Magnetic moments of Ba2SmFe3O7 (Fmm2)

The starting structure is that of Ba2DyCu3O7 (Pmmm), with Dy replaced by Sm, and Cu replaced by Fe.

VASP relaxed the atoms and the lattice in PBE+U, with PBE PAW potentials (O, Fe_pv, Ba_sv_GW, Sm_3), a 520 eV cutoff, Gaussian smearing of 0.05 eV, U = 5.3 eV on Fe d and 4×4×4 k-points along the computed cell's own vectors. r2SCAN was run once at that geometry, with no U, from the same starting spins. The spins are collinear and spin–orbit coupling is left out, so no moment has an orbital part. An atom's moment is the part within a sphere round it, so the atoms' moments needn't add up to the cell's. In a test, such moments on V to Ni lay typically 0.2 to 0.4 μB from measured ordered moments. In a test, a search of spin orders like the one below ended with antiparallel spins for three in four known antiferromagnets, and with parallel ones for seven in eight ferromagnets.

Computing times, on virtual CPUs of a shared server
Method | k-points | Work | Runs | Total CPU time
PBE+U (VASP) | 4×4×4 | 1 cell of 26 atoms, relaxed | 24 | 64 h
r2SCAN (VASP) | 4×4×4 | 1 cell of 26 atoms, fixed geometry | 1 | 16 h
A total includes any relaxation, mostly from another method's geometry, and further runs for band edges, spin states, other properties or references, whose cells and meshes can differ.

The 4f electrons of Sm are frozen in the core, as in Sm³⁺, so no computed moment includes theirs. By Hund's rules the free ion has 0.71 μB, from spin and orbit together, and a crystal's field can lower that. The PBE+U formation energy is against the pure elements, each relaxed by the same method but with no U on Fe. It includes the fitted corrections of Wang et al. (2021) that the Materials Project uses: −0.687 eV for each O and −2.256 eV for each Fe. In a test on known compounds, such values lay typically 0.05 eV per atom from measured enthalpies, and over 0.18 in one case of ten. It doesn't show whether the crystal is stable against other compounds.

The crystal is orthorhombic (Fmm2). Its 26-atom cell in JSON:
{"lattice_angstrom": [[-3.9206, -4.0594, 0.0], [-3.9206, 4.0594, 0.0], [-3.9206, 0.0, -11.8652]], "species": ["O", "O", "O", "O", "O", "O", "O", "O", "O", "O", "O", "O", "O", "O", "Fe", "Fe", "Fe", "Fe", "Fe", "Fe", "Ba", "Ba", "Ba", "Ba", "Sm", "Sm"], "fractional": [[0.8335, 0.333, 0.3337], [0.8123, 0.3118, 0.8753], [0.0001, 0.9996, 0.5005], [0.6631, 0.1626, 0.6744], [0.1858, 0.1858, 0.1285], [0.2034, 0.7029, 0.1182], [0.7978, 0.8233, 0.879], [0.337, 0.8366, 0.3266], [0.313, 0.8126, 0.8753], [0.5001, 0.4996, 0.5005], [0.1666, 0.6661, 0.6675], [0.6863, 0.6854, 0.1285], [0.679, 0.1785, 0.1182], [0.3238, 0.2974, 0.879], [0.9209, 0.4204, 0.1589], [0.5812, 0.0808, 0.8381], [0.7504, 0.2499, 0.4999], [0.4188, 0.9183, 0.1631], [0.0787, 0.5782, 0.8432], [0.2495, 0.749, 0.5016], [0.3393, 0.3388, 0.3221], [0.1604, 0.1599, 0.6798], [0.8393, 0.8388, 0.3221], [0.6604, 0.6599, 0.6798], [0.0, 0.9995, 0.0006], [0.5, 0.4995, 0.0006]]}

Spin moments in μB, without the 4f electrons of Sm, in the same order of atoms:
PBE+U: −0.03 0.06 0.00 0.09 −0.06 −0.09 0.08 −0.10 0.06 0.00 0.04 −0.06 −0.09 0.08 3.61 4.16 −3.68 −4.16 −3.61 3.67 0.00 0.00 0.00 0.00 0.00 0.00
r2SCAN: −0.04 0.04 0.00 0.10 −0.04 −0.10 0.09 −0.11 0.04 0.00 0.06 −0.04 −0.10 0.09 3.42 3.89 −3.52 −3.89 −3.37 3.51 0.00 0.00 0.00 0.00 0.00 0.00

Property | Method and value
Net spin moment of the 26-atom cell, without the 4f electrons of Sm | PBE+U gives 0.00 μB, r2SCAN gives 0.01 μB
Formation energy | PBE+U gives −2.486 eV/atom
Volume | PBE+U gives 14.53 Å³ per atom

In PBE+U the state given has antiparallel spins that cancel, and a gap at the computed k-points. Its spins started with sizes of 5 μB on Fe. The cell was doubled to hold this order. The crystal was first relaxed from a start with parallel spins, and two other patterns of signs were then tried at that geometry. The lower lay 88 meV per atom of Fe below the first state, so it was relaxed in its turn and was taken further. The first had parallel spins, with a net moment of 26.00 μB for this cell. An order that wasn't tried may lie lower. While the symmetry was kept, the lowest of these states had partly filled d levels and no gap. So it was relaxed again with no symmetry, which lets the d orbitals fill otherwise. That lowered it by 50 meV per atom, and gave the structure and values here. The orders weren't compared again. Any distortions of under 0.02 Å were then averaged out. The crystal started in the space group Pmmm and ended in Fmm2. That change may belong to this one state at 0 K, and need not be seen in a sample.